Computed properties of CuAlTe2 (P42/m)

CuAlTe2 was derived from CuAlSe2 (P42/m) by replacing Se by Te.

How was it computed?
Structure relaxed by r2SCAN in the program VASP. Relaxed separately: the hybrid HSE06 (VASP) and PBEsol (VASP).

Computing times, on virtual CPUs of a shared Intel Xeon server
Method | k-points | One run
r2SCAN (VASP) | 4×4×4 | not given
r2SCAN (GPAW) | 4×4×4 | 4.1 min on 4 CPUs
PBEsol (VASP) | 4×4×4 | not given
SCAN (GPAW) | 4×4×4 | 4 min on 2 CPUs
HLE17 (VASP) | 4×4×4 | not given
PBE0-1/3 (VASP) | 2×2×2 | not given
HSE06 (VASP) | 3×3×3 | not given
One run is the wall time to compute the 8-atom cell from scratch, at fixed geometry with those k-points, plus any analysis of its bands, orbitals and charges, which differs between methods. Semilocal runs correct the energies, forces and stresses of HSE06 (VASP) for a coarse k-mesh, and a single run's time leaves them out.

Spin-orbit coupling is left out of the properties listed below, though the crystal holds Te. The HSE06 k-mesh is coarse, which can put its gap about 0.05 eV off.

Where are the atoms?
The crystal is tetragonal (P42/m). Its primitive cell in POSCAR format:
CuAlTe2
1.0
6.2793 0 0
0 6.2793 0
0 0 6.5803
Al Cu Te
2 2 4
Direct
0 0 0.25
0 0 0.75
0 0.5 0
0.5 0 0.5
0.258 0.2086 0
0.742 0.7914 0
0.7914 0.258 0.5
0.2086 0.742 0.5

Al has 4 Te at 2.65 Å.

What is known of its stability?
At 0 K, PBEsol finds a vibration that is very soft or unstable.

What does the calculation predict?
Band gap (eV): r2SCAN gives 1.87, HSE06 gives 2.80, PBEsol gives 1.27
Formation energy (eV/atom): r2SCAN gives −0.282, HSE06 gives −0.396, PBEsol gives −0.128
Volume per atom (Å³): r2SCAN gives 32.43, HSE06 gives 34.44, PBEsol gives 29.78
Mean static permittivity: PBEsol gives 10.1
Bulk modulus (GPa): r2SCAN gives 10, PBEsol gives 11
Harmonic-mean electron mass (m_e): r2SCAN gives 0.571, HSE06 gives 0.690, PBEsol gives 0.449

In r2SCAN the gap is indirect; the valence edge is mainly Cu d and Te p; the conduction edge is mainly Al s and Te p. PBE0-1/3 typically makes a semiconductor's gap 1.1 eV too wide. The hybrid PBE0-1/3 in the program VASP disagrees on the band gap, giving 3.75 eV.

What has been measured?
A sample of this composition has been made, with a cell that fits I-42d (quoted by Xiong et al., 2025).